Ta2V4C3 (P3m1)

Ta2V4C3 was built from Ta2Nb4C3 (P3m1; itself made from Nb2C by substitution) by replacing Nb by V.

r2SCAN: meta-GGA DFT (our DFT code), gave the structure
PBEsol: plane-wave DFT (our DFT code), relaxed for itself
SevenNet-0: machine-learned potential, relaxed for itself

Computing times, on virtual CPUs of a shared AMD EPYC server
Method | k-points | One run
r2SCAN (our DFT code) | 13×13×2 | 40 s on 1 CPU
PBEsol (our DFT code) | 13×13×2 | 24 s on 1 CPU
r2SCAN-L (VASP) | 13×13×2 | not given
r2SCAN+SOC (our DFT code) | 13×13×2 | 87 s on 1 CPU
SevenNet-0 | n/a | under 1 s on 1 CPU
One run is the wall time to compute the 9-atom cell from scratch, at fixed geometry with those k-points, plus any analysis of its bands, orbitals and charges, which differs between methods.

The formation energy's elemental references include diamond-cubic C. The resistivity is only the part that phonons cause in a perfect, ordered crystal, by the Boltzmann equation with harmonic phonons and no thermal expansion. In tests, half of 74 compounds measured 1.1 to 2 times r2SCAN's value, or 1.2 to 2.1 times PBEsol's, in part from their defects. A quarter measured more, carbides often several times as much, and a few about a third less than was computed. Spin-orbit coupling is left out, and can matter with Ta: in tests with Ta, W, Re, Ir and Pt, leaving it out put the resistivity 4 to 36% low. The mean over directions is the inverse of the mean conductivity, and is near a polycrystal's value.

The crystal is trigonal (P3m1). Its primitive cell in extended XYZ format, in Å:
9
Lattice="2.9726 0 0 -1.4863 2.5743 0 0 0 13.9458" pbc="T T T"
C 0 1.716 13.876
C 0 1.716 4.706
C 0 1.716 9.466
V 1.486 0.858 1.043
V 1.486 0.858 5.795
V 0 0 12.77
V 1.486 0.858 10.551
Ta 0 0 3.381
Ta 0 0 8.141

Formation energy (eV/atom): r2SCAN gives −0.591, PBEsol gives −0.528, SevenNet-0 gives −0.504
Volume per atom (Å³): r2SCAN gives 11.86, PBEsol gives 11.67, SevenNet-0 gives 12.32
Resistivity from phonons at 300 K (mean over directions), in μΩ cm: r2SCAN gives 32.9
Bulk modulus (GPa): PBEsol gives 243, SevenNet-0 gives 177

It has no band gap in r2SCAN, and the states at the Fermi level are mainly V d.

At 0 K, r2SCAN finds no imaginary vibration in a supercell of 450 atoms.